Relaxed structures: Y3ZrO

In Y3ZrO, every Y atom was replaced by Sc or Lu. Each began in the structure of Y3ZrO, and the atoms and the lattice relaxed within its symmetry.

Y3ZrO (Pm-3m), relaxed in LDA (GPAW):
{"group": "Pm-3m", "cell": {"a": 4.711}, "sites": [["O", "1b", 0.5, 0.5, 0.5], ["Y", "3c", 0, 0.5, 0.5], ["Zr", "1a", 0, 0, 0]]}

Y3ZrO (Pm-3m), relaxed in OFR2 (VASP):
{"group": "Pm-3m", "cell": {"a": 4.801}, "sites": [["O", "1b", 0.5, 0.5, 0.5], ["Y", "3c", 0, 0.5, 0.5], ["Zr", "1a", 0, 0, 0]]}

Y3ZrO (Pm-3m), relaxed in rSCAN (VASP):
{"group": "Pm-3m", "cell": {"a": 4.834}, "sites": [["O", "1b", 0.5, 0.5, 0.5], ["Y", "3c", 0, 0.5, 0.5], ["Zr", "1a", 0, 0, 0]]}

Sc3ZrO (Pm-3m), relaxed in OFR2 (VASP):
{"group": "Pm-3m", "cell": {"a": 4.496}, "sites": [["O", "1b", 0.5, 0.5, 0.5], ["Sc", "3c", 0, 0.5, 0.5], ["Zr", "1a", 0, 0, 0]]}

Sc3ZrO (Pm-3m), relaxed in rSCAN (VASP):
{"group": "Pm-3m", "cell": {"a": 4.519}, "sites": [["O", "1b", 0.5, 0.5, 0.5], ["Sc", "3c", 0, 0.5, 0.5], ["Zr", "1a", 0, 0, 0]]}

Lu3ZrO (Pm-3m), relaxed in PBEsol (VASP):
{"group": "Pm-3m", "cell": {"a": 4.663}, "sites": [["Lu", "3c", 0, 0.5, 0.5], ["O", "1b", 0.5, 0.5, 0.5], ["Zr", "1a", 0, 0, 0]]}

Lu3ZrO (Pm-3m), relaxed in LDA (GPAW):
{"group": "Pm-3m", "cell": {"a": 4.596}, "sites": [["Lu", "3c", 0, 0.5, 0.5], ["O", "1b", 0.5, 0.5, 0.5], ["Zr", "1a", 0, 0, 0]]}

Lu3ZrO (Pm-3m), relaxed in OFR2 (VASP):
{"group": "Pm-3m", "cell": {"a": 4.679}, "sites": [["Lu", "3c", 0, 0.5, 0.5], ["O", "1b", 0.5, 0.5, 0.5], ["Zr", "1a", 0, 0, 0]]}

Lu3ZrO (Pm-3m), relaxed in rSCAN (VASP):
{"group": "Pm-3m", "cell": {"a": 4.719}, "sites": [["Lu", "3c", 0, 0.5, 0.5], ["O", "1b", 0.5, 0.5, 0.5], ["Zr", "1a", 0, 0, 0]]}

Sc3ZrO (Pm-3m), held on the lattice of Y3ZrO, relaxed in r2SCAN (VASP):
{"group": "Pm-3m", "cell": {"a": 4.844}, "sites": [["O", "1b", 0.5, 0.5, 0.5], ["Sc", "3c", 0, 0.5, 0.5], ["Zr", "1a", 0, 0, 0]]}

Sc3ZrO (Pm-3m), held on the lattice of Y3ZrO, relaxed in PBEsol (VASP):
{"group": "Pm-3m", "cell": {"a": 4.769}, "sites": [["O", "1b", 0.5, 0.5, 0.5], ["Sc", "3c", 0, 0.5, 0.5], ["Zr", "1a", 0, 0, 0]]}

Sc3ZrO (Pm-3m), held on the lattice of Y3ZrO, relaxed in OFR2 (VASP):
{"group": "Pm-3m", "cell": {"a": 4.801}, "sites": [["O", "1b", 0.5, 0.5, 0.5], ["Sc", "3c", 0, 0.5, 0.5], ["Zr", "1a", 0, 0, 0]]}

Sc3ZrO (Pm-3m), held on the lattice of Y3ZrO, relaxed in rSCAN (VASP):
{"group": "Pm-3m", "cell": {"a": 4.834}, "sites": [["O", "1b", 0.5, 0.5, 0.5], ["Sc", "3c", 0, 0.5, 0.5], ["Zr", "1a", 0, 0, 0]]}
